Tetragonal La2TiRuO6 from first principles

This crystal was modelled from La2TiFeO6 (P4/mmm; itself made from LaTiO3 by substitution) by replacing Fe by Ru.

How was it computed?
We optimised the atoms and lattice with plane-wave PBEsol in VASP, keeping the symmetry. For comparison we relaxed it with the machine-learned potential CHGNet 0.3.0.

Computing times, on virtual CPUs of a shared server
Method | k-points | One run
PBEsol (VASP) | 9×9×5 | 4.5 min on 2 CPUs
r2SCAN+rVV10 (VASP) | 9×9×5 | 7.6 min on 2 CPUs
CHGNet 0.3.0 | n/a | under 1 s on 1 CPU
One run is the wall time to compute the 10-atom cell from scratch, at fixed geometry with those k-points, plus any analysis of its bands, orbitals and charges, which differs between methods.

A machine-learned potential finds that this structure, once disturbed, distorts and gains at least 117 meV per atom. The density of states is a broadened average over interpolated bands, and can be 20% or more from the value at the Fermi level itself.

Where are the atoms?
The crystal is tetragonal (P4/mmm). Its primitive cell in POSCAR format:
La2TiRuO6
1.0
3.9471 0 0
0 3.9471 0
0 0 7.7196
O Ti Ru La
6 1 1 2
Direct
0.5 0.5 0.7443
0 0.5 0
0.5 0 0
0.5 0.5 0.2557
0 0.5 0.5
0.5 0 0.5
0.5 0.5 0.5
0.5 0.5 0
0 0 0.7638
0 0 0.2362

What does the calculation predict?
Property | PBEsol | CHGNet 0.3.0
Formation energy (eV/atom) | −2.768 | n/a
Volume per atom (Å³) | 12.03 | 12.61
Density of states at E_F (states/eV per atom) | 0.27 | n/a

It has no band gap in PBEsol.

What is known of its stability?
At 0 K, CHGNet 0.3.0 finds it unstable, with imaginary vibration at the zone centre (down to 249i cm⁻¹).